Relaxed structures: CdSnPSb

The amount of Ag in CdSnPSb was varied, by putting it in place of one Cd atom in cells of 40 and 16 atoms. In each cell the atoms and the lattice relaxed.

CdSnPSb (Cc), relaxed in PBEsol (our DFT code):
{"group": "Cc", "cell": {"a": 8.786, "b": 8.791, "c": 7.421, "beta": 125.19}, "sites": [["Cd", "4a", 0.0009, 0.1492, 0.0015], ["P", "4a", 0.3543, 0.1209, 0.2502], ["Sb", "4a", 0.3555, 0.3808, 0.7504], ["Sn", "4a", 0.4645, 0.1125, 0.9995]]}

CdSnPSb (Cc), relaxed in HSE06 (our DFT code):
{"group": "Cc", "cell": {"a": 8.845, "b": 8.853, "c": 7.451, "beta": 125.25}, "sites": [["Cd", "4a", 0.4999, 0.3527, 0.5011], ["P", "4a", 0.3567, 0.1189, 0.2499], ["Sb", "4a", 0.3533, 0.3773, 0.7507], ["Sn", "4a", 0.4652, 0.1118, 0.9999]]}

CdSnPSb (Cc), relaxed in LDA (CP2K):
{"group": "Cc", "cell": {"a": 8.692, "b": 8.697, "c": 7.353, "beta": 125.18}, "sites": [["Cd", "4a", 0.4996, 0.3533, 0.5008], ["P", "4a", 0.3556, 0.1204, 0.2504], ["Sb", "4a", 0.3549, 0.3789, 0.7503], ["Sn", "4a", 0.4651, 0.1122, 0]]}

Ag substituting for Cd in CdSnPSb (Cc), 10% Ag, relaxed in r2SCAN (our DFT code):
40
Lattice="8.7032 4.3997 -6.039 4.3048 -8.8397 -6.0629 -4.5578 8.8347 -6.0914" pbc="T T T"
Sb 8.69 3.313 -16.677
Cd 6.317 3.081 -15.172
Sn 6.602 7.842 -15.152
Sb 2.113 1.051 -13.667
P 6.503 1.033 -13.635
Sb 6.531 5.47 -13.649
Cd 4.161 5.721 -12.151
Sn 4.461 0.961 -12.11
Cd 8.575 1.274 -12.123
Sn 4.474 9.805 -12.149
P 4.384 -1.121 -10.655
Sb 8.804 -1.104 -10.597
Sb 4.371 3.348 -10.609
P 8.782 3.333 -10.592
P -0.055 3.353 -10.624
P 4.356 7.762 -10.604
Sn 6.742 -5.421 -9.101
Cd 6.419 -1.316 -9.108
Sn 2.362 -1.001 -9.124
Cd 2.006 3.114 -9.088
Sn 6.737 3.41 -9.084
Cd 6.465 7.534 -9.142
Sn 2.307 7.797 -9.067
Sb 2.25 -3.352 -7.592
P 6.648 -3.372 -7.575
P 2.214 1.044 -7.583
Sb 6.647 1.054 -7.561
P -2.153 5.466 -7.575
P 6.649 5.48 -7.593
Sb 2.154 5.457 -7.492
Cd 4.303 -7.536 -6.067
Sn 4.61 -3.438 -6.058
Sn 0.176 0.998 -6.055
Cd 4.276 1.309 -6.063
Sn 4.588 5.394 -6.078
Ag -0.206 5.774 -6.093
Sb 0.125 3.435 -4.649
Sb 4.519 -1.082 -4.536
P 4.504 3.355 -4.531
Cd 2.144 -1.341 -3.028

Ag substituting for Cd in CdSnPSb (Cc), 10% Ag, relaxed in PBEsol (our DFT code):
40
Lattice="8.6327 4.3655 -6.0185 4.2699 -8.7671 -6.0398 -4.5154 8.7628 -6.0653" pbc="T T T"
Sb 8.613 3.31 -16.613
Cd 6.27 3.044 -15.116
Sn 6.557 7.778 -15.094
P 6.468 1.034 -13.584
Sb 6.469 5.407 -13.602
Sn 4.43 0.955 -12.06
Cd 8.502 1.28 -12.08
Cd 4.131 5.688 -12.108
Sn 4.449 9.731 -12.102
P 4.368 -1.133 -10.617
Sb 8.719 -1.071 -10.559
P -0.031 3.314 -10.581
Sb 4.326 3.342 -10.571
P 8.727 3.298 -10.554
P 4.344 7.689 -10.563
Sn 6.687 -5.38 -9.065
Cd 6.368 -1.315 -9.072
Sn 2.351 -0.997 -9.085
Cd 1.995 3.08 -9.054
Cd 6.418 7.459 -9.109
Sn 6.686 3.378 -9.048
Sn 2.298 7.724 -9.03
Sb 2.217 -3.348 -7.562
P 2.212 1.048 -7.552
P 6.609 5.447 -7.563
Sb -2.185 9.787 -7.573
P 6.61 -3.333 -7.546
Sb 6.58 1.023 -7.53
P -2.108 5.437 -7.543
Sb 2.11 5.391 -7.457
Sn 4.549 5.355 -6.056
Ag -0.208 5.741 -6.069
Cd 4.262 -7.462 -6.046
Sn 4.574 -3.404 -6.032
Sn 0.177 0.999 -6.028
Cd 4.237 1.315 -6.041
Sb 0.111 3.438 -4.634
Sb 4.471 -1.049 -4.52
P 4.482 3.319 -4.513
Cd 2.125 -1.339 -3.023

Ag substituting for Cd in CdSnPSb (Cc), 10% Ag, relaxed in HSE06 (our DFT code):
40
Lattice="8.6837 4.3911 -6.0156 4.295 -8.8367 -6.05 -4.5705 8.8297 -6.0919" pbc="T T T"
Sb 8.662 3.297 -16.643
Cd 6.285 3.08 -15.144
Sn 6.559 7.832 -15.121
P 6.469 1.024 -13.609
Sb 2.095 1.053 -13.646
Sb 6.506 5.469 -13.62
Sn 4.433 0.957 -12.087
Cd 8.547 1.261 -12.095
Cd 4.131 5.709 -12.13
Sn 4.438 9.793 -12.124
P 4.359 -1.115 -10.632
Sb 8.787 -1.116 -10.569
Sb 4.355 3.336 -10.591
P 8.745 3.326 -10.566
P -0.085 3.35 -10.615
P 4.32 7.755 -10.582
Sn 6.722 -5.421 -9.075
Cd 6.398 -1.312 -9.086
Sn 2.34 -1.001 -9.108
Cd 1.983 3.106 -9.082
Sn 6.707 3.405 -9.06
Cd 6.438 7.532 -9.123
Sn 2.277 7.789 -9.046
P 6.627 -3.376 -7.555
Sb 2.246 -3.346 -7.58
P 2.194 1.037 -7.57
P -2.179 5.459 -7.574
P 6.623 5.47 -7.574
Sb 6.636 1.056 -7.537
Sb 2.151 5.447 -7.481
Cd 4.291 -7.539 -6.057
Sn 4.57 5.386 -6.058
Ag -0.217 5.765 -6.088
Sn 4.594 -3.44 -6.042
Sn 0.16 0.994 -6.047
Cd 4.26 1.3 -6.048
Sb 0.133 3.422 -4.644
Sb 4.515 -1.092 -4.522
P 4.487 3.351 -4.517
Cd 2.132 -1.335 -3.024

Ag substituting for Cd in CdSnPSb (Cc), 10% Ag, relaxed in LDA (CP2K):
40
Lattice="8.5455 4.314 -5.9677 4.2358 -8.6861 -5.9918 -4.4697 8.6761 -6.0018" pbc="T T T"
Sb 8.537 3.246 -16.463
Cd 6.222 3.027 -14.974
Sn 6.493 7.693 -14.958
Sb 2.079 1.015 -13.487
P 6.402 1.007 -13.468
Sb 6.413 5.359 -13.476
Sn 4.394 0.931 -11.955
Cd 8.434 1.237 -11.972
Cd 4.102 5.602 -11.992
Sn 4.402 9.626 -11.992
P 4.311 -1.127 -10.521
Sb 8.643 -1.088 -10.471
P -0.034 3.28 -10.482
Sb 4.295 3.279 -10.481
P 8.632 3.258 -10.463
P 4.292 7.609 -10.47
Sn 6.622 -5.336 -8.99
Cd 6.317 -1.289 -8.995
Sn 2.327 -0.985 -9
Cd 1.997 3.075 -8.967
Sn 6.618 3.34 -8.971
Cd 6.362 7.396 -9.02
Sn 2.276 7.646 -8.951
Sb 2.203 -3.304 -7.498
P 6.537 -3.312 -7.487
P 2.185 1.033 -7.486
Sb 6.522 1.021 -7.469
P -2.092 5.377 -7.469
P 6.535 5.379 -7.495
Sb 2.098 5.353 -7.391
Cd 4.239 -7.416 -5.99
Sn 4.526 -3.38 -5.986
Sn 0.179 0.985 -5.974
Cd 4.21 1.273 -5.984
Sn 4.499 5.294 -6.004
Ag -0.198 5.666 -6.004
Sb 0.113 3.378 -4.586
Sb 4.434 -1.062 -4.484
P 4.424 3.284 -4.475
Cd 2.116 -1.306 -2.994

Ag substituting for Cd in CdSnPSb (Cc), 25% Ag, relaxed in r2SCAN (our DFT code):
16
Lattice="-0.1358 -4.4282 -6.0791 -0.1748 4.3878 -6.0488 8.7916 -0.0389 0.0792" pbc="T T T"
Sb -0.062 -1.106 -10.6
Sn 2.301 -1.016 -9.06
Cd 6.343 -1.358 -9.035
P 2.223 1.041 -7.557
Sb 6.492 0.965 -7.417
Sn 0.146 0.968 -6.065
Sn 4.572 -3.47 -5.996
Cd 8.647 -3.169 -6.01
Ag 4.132 1.347 -6.039
Sb 4.522 -1.009 -4.62
P 0.065 -1.09 -4.547
P 4.452 3.26 -4.517
Cd 2.16 -1.318 -3.065
Sn 6.796 -1.073 -2.951
Sb 2.369 1.034 -1.493
P 6.728 0.999 -1.461

Ag substituting for Cd in CdSnPSb (Cc), 25% Ag, relaxed in PBEsol (our DFT code):
16
Lattice="-0.1271 -4.393 -6.0562 -0.1639 4.3498 -6.0238 8.7015 -0.0368 0.067" pbc="T T T"
Sb -0.058 -1.076 -10.56
Cd 6.297 -1.355 -9.003
Sn 2.296 -1.015 -9.02
P 2.228 1.045 -7.528
Sb 6.408 0.937 -7.391
Sn 4.534 -3.438 -5.972
Cd 8.564 -3.127 -6.002
Sn 0.154 0.967 -6.04
Ag 4.093 1.354 -6.02
Sb 4.466 -0.972 -4.619
P 0.082 -1.091 -4.532
P 4.429 3.212 -4.504
Cd 2.149 -1.323 -3.066
Sn 6.73 -1.075 -2.948
Sb 2.331 0.997 -1.494
P 6.672 0.997 -1.466

Ag substituting for Cd in CdSnPSb (Cc), 25% Ag, relaxed in HSE06 (our DFT code):
16
Lattice="-0.1452 -4.4338 -6.0741 -0.1943 4.3563 -6.0168 8.8341 -0.0486 0.0988" pbc="T T T"
Sb -0.071 -1.154 -10.568
P 4.315 -1.188 -10.531
Cd 6.365 -1.37 -8.998
Sn 2.283 -1.036 -9.037
P 2.207 1.005 -7.523
Sb 6.5 0.93 -7.346
Sn 0.12 0.948 -6.06
Sn 4.584 -3.494 -6.003
Cd 8.677 -3.199 -5.981
Ag 4.115 1.332 -5.998
Sb 4.559 -1.046 -4.599
P 0.054 -1.104 -4.537
Cd 2.163 -1.308 -3.068
Sn 6.826 -1.086 -2.937
Sb 2.383 1.03 -1.475
P 6.761 0.975 -1.441

Ag substituting for Cd in CdSnPSb (Cc), 25% Ag, relaxed in LDA (CP2K):
16
Lattice="-0.1219 -4.3477 -6.0064 -0.1524 4.311 -5.9787 8.6141 -0.0305 0.0565" pbc="T T T"
Sb -0.041 -1.076 -10.478
Sn 2.282 -0.997 -8.957
Cd 6.254 -1.311 -8.938
P 2.208 1.033 -7.47
Sb 6.367 0.957 -7.351
Cd -0.122 -3.08 -6.017
Sn 0.159 0.958 -5.993
Ag 4.069 1.322 -5.969
Sn 4.489 -3.402 -5.933
Sb 4.422 -0.981 -4.578
P 0.074 -1.075 -4.498
P 4.382 3.19 -4.479
Cd 2.131 -1.289 -3.032
Sn 6.661 -1.05 -2.937
Sb 2.314 1.01 -1.487
P 6.595 0.993 -1.463
